Crystal record: Mn2FeCo (P4mm)

The starting structure is that of Fe (Im-3m), with 1/2 of the Fe replaced by Mn and 1/4 of the Fe replaced by Co in one ordered arrangement.

Method
The geometry is from PBE (VASP, 500 eV cutoff) under symmetry constraints.

Computing times, on virtual CPUs of a shared server
Method | k-points | One run
PBE (VASP) | 13×13×6 | 3.5 min on 1 CPU
One run is the wall time to compute the 4-atom cell from scratch, at fixed geometry with those k-points, plus any analysis of its bands, orbitals and charges, which differs between methods.

The density of states is a broadened average over interpolated bands, and can be 20% or more from the value at the Fermi level itself. The formation energy's elemental references include antiferromagnetic fcc Mn. The spins were started parallel, and another order may lie lower.

Structure
data_Mn2FeCo
_symmetry_space_group_name_H-M 'P4mm'
_symmetry_Int_Tables_number 99
_cell_length_a 2.814
_cell_length_b 2.814
_cell_length_c 5.779
_cell_angle_alpha 90
_cell_angle_beta 90
_cell_angle_gamma 90
loop_
_atom_site_label
_atom_site_fract_x
_atom_site_fract_y
_atom_site_fract_z
Mn1 0 0 0.0002
Mn2 0.5 0.5 0.2466
Fe1 0.5 0.5 0.7481
Co1 0 0 0.5051

Properties
Property | PBE
Formation energy (eV/atom) | 0.040
Bulk modulus (GPa) | 182
Density of states within 0.4 eV of E_F (states/eV per atom) | 1.04
Shear modulus (GPa) | 99

The force field MEAM disagrees on the shear modulus, giving 50 GPa. The machine-learned potential SevenNet-0 has no result, as it relaxes the crystal to another structure.

Stability
At 0 K, PBE finds no imaginary vibration at the zone centre. In PBE it is unstable against its elements.